La4P4SeS3 (Pmn21)

La4P4SeS3 was built from LaPS (Pnma) by replacing 25% of the S by Se in an ordered pattern.

r2SCAN: meta-GGA DFT (VASP), gave the structure
HSE06: hybrid DFT (VASP), relaxed for itself
PBEsol: plane-wave DFT (VASP), relaxed for itself

Computing times, on virtual CPUs of a shared AMD EPYC server
Method | k-points | One run
r2SCAN (VASP) | 4×4×1 | 16 min on 16 CPUs
PBEsol (VASP) | 4×4×1 | 4 min on 6 CPUs
HSE06 (VASP) | 2×2×1 | 6.4 min on 16 CPUs
PBE0 (VASP) | 2×2×1 | 5.1 min on 12 CPUs
One run is the wall time to compute the 24-atom cell from scratch, at fixed geometry with those k-points, plus any analysis of its bands, orbitals and charges, which differs between methods. Semilocal runs correct the energies, forces and stresses of HSE06 (VASP) for a coarse k-mesh, and a single run's time leaves them out.

The formation energy's elemental references include orthorhombic P and the S8 molecule. The HSE06 k-mesh is coarse, which can put its gap about 0.1 eV off.

Orthorhombic, Pmn21 (No. 31), with a = 5.664 Å, b = 5.770 Å, c = 17.422 Å
P 4b (0.301, 0.066, 0.9962), 4b (0.199, 0.437, 0.0031)
Se 2a (0, 0.763, 0.6913)
S 2a (0, 0.264, 0.8114), 2a (0, 0.239, 0.3207), 2a (0, 0.739, 0.1787)
La 2a (0, 0.766, 0.8673), 2a (0, 0.264, 0.6351), 2a (0, 0.233, 0.1483), 2a (0, 0.734, 0.3485)

Property | r2SCAN | HSE06 | PBEsol
Band gap (eV) | 0.53 | 0.81 | 0.32
Formation energy (eV/atom) | −1.879 | −1.821 | −1.668
Volume per atom (Å³) | 23.72 | 23.35 | 22.65
Harmonic-mean electron mass (m_e) | n/a | n/a | 0.332
Harmonic-mean hole mass (m_e) | n/a | n/a | 2.44

In r2SCAN the gap is indirect; the valence edge is mainly P p and La d; the conduction edge is mainly La d. PBE0 typically makes a semiconductor's gap 0.5 eV too wide. The hybrid PBE0 in the program VASP disagrees on the band gap, giving 1.38 eV.

At 0 K, the machine-learned potential PET-OMAD-S+D3(BJ) finds no imaginary vibration at the zone centre. Its r2SCAN energy of mixing from LaPS and LaPSe in the Pnma structure is +4 meV/atom.